Relaxed structures: Hf4ZnAlN2

One point defect at a time was put into Hf4ZnAlN2: N vacancy; Al vacancy. The perfect cell has 32 atoms. Its lattice was held, and the atoms relaxed.

Hf4ZnAlN2 (P-6m2), relaxed in PBEsol:
{"group": "P-6m2", "cell": {"a": 3.186, "c": 13.941}, "sites": [["Al", "1d", "1/3", "2/3", 0.5], ["Hf", "2g", 0, 0, 0.3367], ["Hf", "2h", "1/3", "2/3", 0.1578], ["N", "2i", "2/3", "1/3", 0.2458], ["Zn", "1a", 0, 0, 0]]}

A neutral N vacancy in Hf4ZnAlN2 (P-6m2), 32-atom cell, relaxed in r2SCAN:
{"group": "P3m1", "cell": {"a": 6.405, "c": 14.01}, "sites": [["Al", "1b", "1/3", "2/3", 0.5005], ["Al", "3d", 0.339, 0.1695, 0.5002], ["Hf", "1b", "1/3", "2/3", 0.1607], ["Hf", "1b", "1/3", "2/3", 0.8413], ["Hf", "1c", "2/3", "1/3", 0.3353], ["Hf", "1c", "2/3", "1/3", 0.6641], ["Hf", "3d", 0.1667, 0.3334, 0.6623], ["Hf", "3d", 0.1699, 0.3397, 0.3385], ["Hf", "3d", 0.3327, 0.1664, 0.8424], ["Hf", "3d", 0.3406, 0.1703, 0.1563], ["N", "1a", 0, 0, 0.7536], ["N", "3d", 0.0008, 0.5004, 0.2459], ["N", "3d", 0.5, 0, 0.7539], ["Zn", "1c", "2/3", "1/3", 0.9996], ["Zn", "3d", 0.1685, 0.3369, 0.0002]]}

A neutral N vacancy in Hf4ZnAlN2 (P-6m2), 32-atom cell, relaxed in PBEsol:
{"group": "P3m1", "cell": {"a": 6.371, "c": 13.941}, "sites": [["Al", "1c", "2/3", "1/3", 0.5003], ["Al", "3d", 0.1647, 0.3293, 0.5001], ["Hf", "1a", 0, 0, 0.3349], ["Hf", "1a", 0, 0, 0.6646], ["Hf", "1c", "2/3", "1/3", 0.1604], ["Hf", "1c", "2/3", "1/3", 0.8416], ["Hf", "3d", 0.1633, 0.3265, 0.1565], ["Hf", "3d", 0.167, 0.3341, 0.8422], ["Hf", "3d", 0.5001, 0.0001, 0.6631], ["Hf", "3d", 0.5031, 0.0061, 0.3377], ["N", "1b", "1/3", "2/3", 0.7532], ["N", "3d", 0.3334, 0.1667, 0.7538], ["N", "3d", 0.3338, 0.1669, 0.2461], ["Zn", "1a", 0, 0, 0.9996], ["Zn", "3d", 0.5013, 0.0026, 0.0004]]}

A neutral Al vacancy in Hf4ZnAlN2 (P-6m2), 32-atom cell, relaxed in r2SCAN:
{"group": "P-6m2", "cell": {"a": 6.405, "c": 14.01}, "sites": [["Al", "3k", 0.5001, 0.0003, 0.5], ["Hf", "2g", 0, 0, 0.159], ["Hf", "2h", "1/3", "2/3", 0.3381], ["Hf", "6n", 0.0001, 0.5001, 0.1589], ["Hf", "6n", 0.3299, 0.1649, 0.3383], ["N", "2i", "2/3", "1/3", 0.2495], ["N", "6n", 0.1677, 0.3354, 0.2463], ["Zn", "1c", "1/3", "2/3", 0], ["Zn", "3j", 0.3352, 0.1676, 0]]}

A neutral Al vacancy in Hf4ZnAlN2 (P-6m2), 32-atom cell, relaxed in PBEsol:
{"group": "P-6m2", "cell": {"a": 6.371, "c": 13.941}, "sites": [["Al", "3k", 0.0059, 0.5029, 0.5], ["Hf", "2g", 0, 0, 0.1597], ["Hf", "2h", "1/3", "2/3", 0.3371], ["Hf", "6n", 0.331, 0.1655, 0.3381], ["Hf", "6n", 0.5001, 0.0003, 0.1592], ["N", "2i", "2/3", "1/3", 0.2501], ["N", "6n", 0.1674, 0.3349, 0.247], ["Zn", "1c", "1/3", "2/3", 0], ["Zn", "3j", 0.3338, 0.1669, 0]]}
